Mo2Re2FeCoGa2 (P-4m2)

This crystal was built from MoMnFeGa (F-43m) by making a 1 + 1 superlattice of Fe and Co (001) planes, then replacing Mn by Re.

We optimised the atoms and lattice with plane-wave PBEsol in Quantum ESPRESSO, keeping the symmetry. We then ran r2SCAN (VASP) and BEEF-vdW (VASP) on the result. For comparison we relaxed it with the machine-learned potential PET-OMat-S.

Computing times, on virtual CPUs of a shared Intel Xeon server
Method | k-points | One run
PBEsol (Quantum ESPRESSO) | 9×9×6 | 11 min on 16 CPUs
BEEF-vdW (VASP) | 9×9×6 | not given
r2SCAN (VASP) | 9×9×6 | not given
PET-OMat-S | n/a | under 1 s on 1 CPU
PBEsol+DMFT (w2dynamics) | 10×10×8 | not given
One run is the wall time to compute the 8-atom cell from scratch, at fixed geometry with those k-points, plus any analysis of its bands, orbitals and charges, which differs between methods. DMFT's k-points and times are for primitive cells, which can have fewer atoms, and one run covers its bands and all the iterations of its loop.

BEEF-vdW is a GGA with nonlocal correlation for dispersion forces, fitted with surface chemistry in mind. The density of states is a broadened average over interpolated bands, and can be 20% or more from the value at the Fermi level itself. The spins were started parallel, and another order may lie lower.

Property | Method and value
Formation energy (eV/atom) | PET-OMat-S gives 0.064
Spin moment per atom (μB) | PBEsol gives 0.02, r2SCAN gives 0.45, BEEF-vdW gives 0.08
Volume per atom (Å³) | PBEsol gives 13.52, PET-OMat-S gives 14.00
Bulk modulus (GPa) | PET-OMat-S gives 225
Density of states at E_F (states/eV per atom) | PBEsol gives 0.70, r2SCAN gives 0.80, BEEF-vdW gives 0.60

It has no band gap in PBEsol, and the states at the Fermi level are mainly Mo d, Co d and Fe d. Dynamical mean-field theory (PBEsol+DMFT in w2dynamics; U = 7.3 eV and J = 0.88 eV on Co d; U = 6.6 eV and J = 0.82 eV on Fe d; U = 3.2 eV and J = 0.53 eV on Mo d) describes the paramagnet at 600 K. Such results depend on U and J. The paramagnet is a Fermi liquid. It has a mass enhancement of 1.5 and no large unscreened d moment.

At 0 K, PET-OMat-S finds no imaginary vibration in a supercell of 64 atoms.

The crystal is tetragonal (P-4m2). Its primitive cell in extended XYZ format, in Å:
8
Lattice="4.2385 0 0 0 4.2385 0 0 0 6.0204" pbc="T T T"
Re 2.119 0 1.505
Re 0 2.119 4.515
Co 0 2.119 1.505
Fe 2.119 0 4.515
Ga 2.119 2.119 0.022
Ga 0 0 2.988
Mo 0 0 5.985
Mo 2.119 2.119 3.045